Y5ScN4 (C2/m)

This crystal was built from Sc3N2 (P-3m1) by replacing 83.3% of the Sc by Y in an ordered pattern.

The DFT code relaxed the cell in r2SCAN, with the DFT code's soft PAW datasets, plane waves to 500 eV, Gaussian smearing of 0.1 eV. A copy was also relaxed with PBEsol and the machine-learned potential PET-OMat-S.

Computing times, on virtual CPUs of a shared AMD EPYC server
Method | k-points | One run
r2SCAN | 10×10×10 | 1.8 min on 2 CPUs
PBEsol | 10×10×10 | 2 min on 1 CPU
r2SCAN+rVV10 | 10×10×10 | 74 s on 2 CPUs
PET-OMat-S | n/a | under 1 s on 1 CPU
One run is the wall time to compute the 10-atom cell from scratch, at fixed geometry with those k-points, plus any analysis of its bands, orbitals and charges, which differs between methods.

The density of states is a broadened average over interpolated bands, and can be 20% or more from the value at the Fermi level itself.

Property | Method and value
Formation energy (eV/atom) | r2SCAN gives −1.551, PBEsol gives −1.481, PET-OMat-S gives −1.411
Volume per atom (Å³) | r2SCAN gives 17.69, PBEsol gives 17.21, PET-OMat-S gives 17.69
Bulk modulus (GPa) | PBEsol gives 105, PET-OMat-S gives 92
Density of states within 0.4 eV of E_F (states/eV per atom) | r2SCAN gives 0.37, PBEsol gives 0.44
Shear modulus (GPa) | PBEsol gives 55, PET-OMat-S gives 46
Debye temperature from elasticity (K) | PBEsol gives 416, PET-OMat-S gives 382

It has no band gap in r2SCAN, and the states at the Fermi level are mainly Y d.

At 0 K, r2SCAN finds no imaginary vibration at the zone centre. Its r2SCAN energy of mixing from Sc3N2 and Y3N2 in the P-3m1 structure is +42 meV/atom.

The crystal is monoclinic (C2/m). Its primitive cell in POSCAR format:
Y5ScN4
1.0
-1.7239 2.986 0
5.1732 2.9867 -0.0002
3.4487 0.0005 -8.5885
N Y Sc
4 5 1
Direct
0.5818 0.7449 0.1635
0.0793 0.2608 0.1587
0.4182 0.2551 0.8365
0.9207 0.7392 0.8413
0 0 0
0.8458 0.4897 0.6915
0.3458 0.9849 0.6916
0.1542 0.5103 0.3085
0.6542 0.0151 0.3084
0.5 0.5 0